Relaxed structures: AgCl

The crystal structure of AgCl was changed from Cmcm to zinc blende, P21/m or CsCl type. The composition was held, and the atoms and the lattice relaxed within each structure's symmetry.

AgCl (Cmcm), unstable to distortion according to a learned potential, relaxed in r2SCAN (VASP):
{"group": "Cmcm", "cell": {"a": 3.728, "b": 11.106, "c": 3.937}, "sites": [["Ag", "4c", 0, 0.3963, 0.25], ["Cl", "4c", 0, 0.1341, 0.25]]}

AgCl (Cmcm), unstable to distortion according to a learned potential, relaxed in PBE (VASP):
{"group": "Cmcm", "cell": {"a": 3.779, "b": 11.603, "c": 3.894}, "sites": [["Ag", "4c", 0, 0.3941, 0.25], ["Cl", "4c", 0, 0.1335, 0.25]]}

AgCl (Cmcm), unstable to distortion according to a learned potential, relaxed in PBEsol (SIESTA) (doubtful: it relaxed to a cell whose proportions differ from the given one's by over 8%):
{"group": "Cmcm", "cell": {"a": 3.568, "b": 10.45, "c": 4.068}, "sites": [["Ag", "4c", 0, 0.402, 0.25], ["Cl", "4c", 0, 0.1357, 0.25]]}

AgCl (F-43m), relaxed in r2SCAN (VASP):
{"group": "F-43m", "cell": {"a": 5.982}, "sites": [["Ag", "4a", 0, 0, 0], ["Cl", "4d", 0.25, 0.25, 0.75]]}

AgCl (F-43m), relaxed in PBEsol (SIESTA):
{"group": "F-43m", "cell": {"a": 5.846}, "sites": [["Ag", "4a", 0, 0, 0], ["Cl", "4d", 0.25, 0.25, 0.75]]}

AgCl (started in Fm-3m), relaxed in PBEsol (SIESTA):
{"group": "I4/mmm", "cell": {"a": 3.84, "c": 5.433}, "sites": [["Ag", "2b", 0, 0, 0.5], ["Cl", "2a", 0, 0, 0]]}

AgCl (Pm-3m), unstable to distortion according to a learned potential, relaxed in r2SCAN (VASP):
{"group": "Pm-3m", "cell": {"a": 3.393}, "sites": [["Ag", "1a", 0, 0, 0], ["Cl", "1b", 0.5, 0.5, 0.5]]}

AgCl (Pm-3m), unstable to distortion according to a learned potential, relaxed in PBEsol (SIESTA):
{"group": "Pm-3m", "cell": {"a": 3.316}, "sites": [["Ag", "1a", 0, 0, 0], ["Cl", "1b", 0.5, 0.5, 0.5]]}
